Computed properties of SrZn3 (C2/m)

The starting structure is a calculated one from the Alexandria database (agm002324466).

Method
Structure relaxed by r2SCAN in our DFT code. Also run on that structure: the hybrid HSE06 (our DFT code). Relaxed separately: PBEsol (our DFT code) and the machine-learned potential PET-OMAD-S.

Computing times, on virtual CPUs of a shared AMD EPYC server
Method | k-points | One run
r2SCAN (our DFT code) | 7×7×4 | 2 min on 1 CPU
r2SCAN (VASP) | 7×7×4 | not given
PBEsol (our DFT code) | 7×7×4 | 73 s on 1 CPU
r2SCAN+rVV10 (our DFT code) | 7×7×4 | 95 s on 1 CPU
HSE06 (our DFT code) | 7×7×4 | 77 s on 8 CPUs
PET-OMAD-S | n/a | under 1 s on 1 CPU
One run is the wall time to compute the 12-atom cell from scratch, at fixed geometry with those k-points, plus any analysis of its bands, orbitals and charges, which differs between methods.

To within 0.02 Å, the relaxed crystal has the higher symmetry R-3m. In a test of crystals so near a higher symmetry, about one in twenty had stopped over 1 meV per atom short of its minimum. HSE06 tends to make a metal's bands too wide and its moments too large, so a GGA is often nearer to measurement. The density of states is a broadened average over interpolated bands, and can be 20% or more from the value at the Fermi level itself.

Properties
Method | Formation energy (eV/atom) | Volume per atom (Å³) | Bulk modulus (GPa) | Density of states within 0.4 eV of E_F (states/eV per atom)
r2SCAN | −0.196 | 20.22 | n/a | 0.45
HSE06 | n/a | n/a | n/a | 0.41
PBEsol | −0.180 | 19.63 | 53 | 0.48
PET-OMAD-S | −0.187 | 19.59 | 49 | n/a

It has no band gap in r2SCAN. It has none in HSE06 either.

Stability
At 0 K, PET-OMAD-S finds no imaginary vibration in a supercell of 48 atoms.

Structure
The crystal is monoclinic (C2/m). Its primitive cell in fractional coordinates:
a, b, c = 5.659, 5.659, 9.35 Å; α, β, γ = 107.67°, 107.67°, 59.92°
Zn 0.5 0.5 0.5
Zn 0.6665 0.6665 0.9963
Zn 0.3335 0.3335 0.0037
Zn 0.5815 0.0774 0.2391
Zn 0.4185 0.9226 0.7609
Zn 0.0774 0.5815 0.2391
Zn 0.9226 0.4185 0.7609
Zn 0.5809 0.5809 0.2379
Zn 0.4191 0.4191 0.7621
Sr 0 0 0
Sr 0.8564 0.8564 0.5696
Sr 0.1436 0.1436 0.4304